Relaxed structures: Ti2AgAl3

In Ti2AgAl3, one Ag atom in 6 was replaced by Cu or Au. All runs used one cell of 36 atoms, in which the atoms and the lattice relaxed.

Ti2AgAl3 (C2/m), relaxed in r2SCAN:
{"group": "C2/m", "cell": {"a": 3.955, "b": 12.417, "c": 3.92, "beta": 90.06}, "sites": [["Ag", "2b", 0, 0.5, 0], ["Al", "2c", 0, 0, 0.5], ["Al", "4h", 0, 0.3297, 0.5], ["Ti", "4g", 0, 0.166, 0]]}

Ti2AgAl3 (C2/m), relaxed in PBEsol:
{"group": "C2/m", "cell": {"a": 3.937, "b": 12.388, "c": 3.886, "beta": 90.06}, "sites": [["Ag", "2b", 0, 0.5, 0], ["Al", "2c", 0, 0, 0.5], ["Al", "4h", 0, 0.3303, 0.5], ["Ti", "4g", 0, 0.1661, 0]]}

Ti2AgAl3 (C2/m), relaxed in r2SCAN+SOC:
{"group": "C2/m", "cell": {"a": 3.953, "b": 12.417, "c": 3.921, "beta": 90.06}, "sites": [["Ag", "2b", 0, 0.5, 0], ["Al", "2c", 0, 0, 0.5], ["Al", "4h", 0, 0.3298, 0.5], ["Ti", "4g", 0, 0.166, 0]]}

Ti2AgAl3 (C2/m), relaxed in HSE06:
{"group": "C2/m", "cell": {"a": 3.946, "b": 12.401, "c": 3.941, "beta": 90.07}, "sites": [["Ag", "2b", 0, 0.5, 0], ["Al", "2c", 0, 0, 0.5], ["Al", "4h", 0, 0.3288, 0.5], ["Ti", "4g", 0, 0.1676, 0]]}

Cu substituting for Ag in Ti2AgAl3 (C2/m), 1 in 6, relaxed in r2SCAN:
{"group": "C2/m", "cell": {"a": 11.823, "b": 12.367, "c": 8.752, "beta": 116.71}, "sites": [["Ag", "2d", 0, 0.5, 0.5], ["Ag", "4i", 0.1671, 0.5, 0.9995], ["Ag", "4i", 0.1671, 0, 0.5031], ["Al", "4i", 0.0803, 0, 0.7541], ["Al", "4i", 0.083, 0.5, 0.2495], ["Al", "4i", 0.2446, 0, 0.2467], ["Al", "8j", 0.0828, 0.1684, 0.2485], ["Al", "8j", 0.0841, 0.3297, 0.7509], ["Al", "8j", 0.2499, 0.1702, 0.7513], ["Cu", "2a", 0, 0, 0], ["Ti", "4g", 0, 0.3337, 0], ["Ti", "4h", 0, 0.1657, 0.5], ["Ti", "8j", 0.1635, 0.1636, 0.0002], ["Ti", "8j", 0.1667, 0.3339, 0.4996]]}

Cu substituting for Ag in Ti2AgAl3 (C2/m), 1 in 6, relaxed in PBEsol:
{"group": "C2/m", "cell": {"a": 11.777, "b": 12.34, "c": 8.683, "beta": 116.83}, "sites": [["Ag", "2d", 0, 0.5, 0.5], ["Ag", "4i", 0.1671, 0.5, 0.9995], ["Ag", "4i", 0.1671, 0, 0.5032], ["Al", "4i", 0.0804, 0, 0.7539], ["Al", "4i", 0.083, 0.5, 0.2494], ["Al", "4i", 0.2449, 0, 0.2469], ["Al", "8j", 0.0829, 0.168, 0.2487], ["Al", "8j", 0.0842, 0.3302, 0.7509], ["Al", "8j", 0.2499, 0.1697, 0.7514], ["Cu", "2a", 0, 0, 0], ["Ti", "4g", 0, 0.3335, 0], ["Ti", "4h", 0, 0.1658, 0.5], ["Ti", "8j", 0.1635, 0.1637, 0.0002], ["Ti", "8j", 0.1667, 0.3338, 0.4995]]}

Cu substituting for Ag in Ti2AgAl3 (C2/m), 1 in 6, relaxed in r2SCAN+SOC:
{"group": "C2/m", "cell": {"a": 11.823, "b": 12.366, "c": 8.752, "beta": 116.71}, "sites": [["Ag", "2d", 0, 0.5, 0.5], ["Ag", "4i", 0.1671, 0.5, 0.9995], ["Ag", "4i", 0.1671, 0, 0.503], ["Al", "4i", 0.0803, 0, 0.754], ["Al", "4i", 0.083, 0.5, 0.2495], ["Al", "4i", 0.2447, 0, 0.2468], ["Al", "8j", 0.0828, 0.1684, 0.2485], ["Al", "8j", 0.0841, 0.3297, 0.7509], ["Al", "8j", 0.2499, 0.1702, 0.7513], ["Cu", "2a", 0, 0, 0], ["Ti", "4g", 0, 0.3337, 0], ["Ti", "4h", 0, 0.1656, 0.5], ["Ti", "8j", 0.1635, 0.1636, 0.0002], ["Ti", "8j", 0.1667, 0.3339, 0.4996]]}

Cu substituting for Ag in Ti2AgAl3 (C2/m), 1 in 6, relaxed in HSE06:
{"group": "C2/m", "cell": {"a": 11.804, "b": 12.359, "c": 8.781, "beta": 116.54}, "sites": [["Ag", "2d", 0, 0.5, 0.5], ["Ag", "4i", 0.167, 0.5, 0.9996], ["Ag", "4i", 0.1671, 0, 0.5029], ["Al", "4i", 0.0806, 0, 0.7541], ["Al", "4i", 0.0831, 0.5, 0.2496], ["Al", "4i", 0.2449, 0, 0.2465], ["Al", "8j", 0.0828, 0.1697, 0.2486], ["Al", "8j", 0.0839, 0.3288, 0.7508], ["Al", "8j", 0.25, 0.3289, 0.249], ["Cu", "2a", 0, 0, 0], ["Ti", "4g", 0, 0.3322, 0], ["Ti", "4h", 0, 0.1672, 0.5], ["Ti", "8j", 0.1639, 0.1655, 0.0002], ["Ti", "8j", 0.1667, 0.3324, 0.4997]]}

Au substituting for Ag in Ti2AgAl3 (C2/m), 1 in 6, relaxed in r2SCAN:
{"group": "C2/m", "cell": {"a": 11.841, "b": 12.419, "c": 8.776, "beta": 116.67}, "sites": [["Ag", "2d", 0, 0.5, 0.5], ["Ag", "4i", 0.1665, 0, 0.5001], ["Ag", "4i", 0.1669, 0.5, 0.9999], ["Al", "4i", 0.0825, 0, 0.7507], ["Al", "4i", 0.0835, 0.5, 0.2502], ["Al", "4i", 0.2486, 0, 0.2492], ["Al", "8j", 0.0832, 0.1703, 0.2497], ["Al", "8j", 0.0835, 0.3298, 0.7501], ["Al", "8j", 0.2499, 0.1702, 0.7502], ["Au", "2a", 0, 0, 0], ["Ti", "4g", 0, 0.3346, 0], ["Ti", "4h", 0, 0.166, 0.5], ["Ti", "8j", 0.1662, 0.1662, 0.0001], ["Ti", "8j", 0.167, 0.3341, 0.5002]]}

Au substituting for Ag in Ti2AgAl3 (C2/m), 1 in 6, relaxed in PBEsol:
{"group": "C2/m", "cell": {"a": 11.79, "b": 12.39, "c": 8.711, "beta": 116.77}, "sites": [["Ag", "2d", 0, 0.5, 0.5], ["Ag", "4i", 0.1665, 0, 0.4999], ["Ag", "4i", 0.1669, 0.5, 0.9999], ["Al", "4i", 0.0827, 0, 0.7505], ["Al", "4i", 0.0835, 0.5, 0.2502], ["Al", "4i", 0.2489, 0, 0.2493], ["Al", "8j", 0.0832, 0.1698, 0.2497], ["Al", "8j", 0.0835, 0.3303, 0.7501], ["Al", "8j", 0.2499, 0.1697, 0.7501], ["Au", "2a", 0, 0, 0], ["Ti", "4g", 0, 0.3344, 0], ["Ti", "4h", 0, 0.1662, 0.5], ["Ti", "8j", 0.1663, 0.1663, 0.0001], ["Ti", "8j", 0.1669, 0.3339, 0.5002]]}

Au substituting for Ag in Ti2AgAl3 (C2/m), 1 in 6, relaxed in r2SCAN+SOC:
{"group": "C2/m", "cell": {"a": 11.836, "b": 12.415, "c": 8.776, "beta": 116.67}, "sites": [["Ag", "2d", 0, 0.5, 0.5], ["Ag", "4i", 0.1665, 0, 0.5002], ["Ag", "4i", 0.167, 0.5, 0.9998], ["Al", "4i", 0.0823, 0, 0.7509], ["Al", "4i", 0.0835, 0.5, 0.2502], ["Al", "4i", 0.2482, 0, 0.249], ["Al", "8j", 0.0831, 0.1702, 0.2496], ["Al", "8j", 0.0836, 0.3299, 0.7502], ["Al", "8j", 0.2499, 0.1702, 0.7503], ["Au", "2a", 0, 0, 0], ["Ti", "4g", 0, 0.3346, 0], ["Ti", "4h", 0, 0.166, 0.5], ["Ti", "8j", 0.1661, 0.1661, 0.0001], ["Ti", "8j", 0.167, 0.3341, 0.5002]]}

Au substituting for Ag in Ti2AgAl3 (C2/m), 1 in 6, relaxed in HSE06:
{"group": "C2/m", "cell": {"a": 11.815, "b": 12.404, "c": 8.806, "beta": 116.49}, "sites": [["Ag", "2d", 0, 0.5, 0.5], ["Ag", "4i", 0.1666, 0, 0.5004], ["Ag", "4i", 0.1668, 0.5, 0.9997], ["Al", "4i", 0.0823, 0, 0.7509], ["Al", "4i", 0.0835, 0.5, 0.25], ["Al", "4i", 0.2482, 0, 0.249], ["Al", "8j", 0.0832, 0.1712, 0.2496], ["Al", "8j", 0.0836, 0.3289, 0.7502], ["Al", "8j", 0.2498, 0.1712, 0.7503], ["Au", "2a", 0, 0, 0], ["Ti", "4g", 0, 0.333, 0], ["Ti", "4h", 0, 0.1676, 0.5], ["Ti", "8j", 0.166, 0.1675, 0.0001], ["Ti", "8j", 0.167, 0.3325, 0.5001]]}
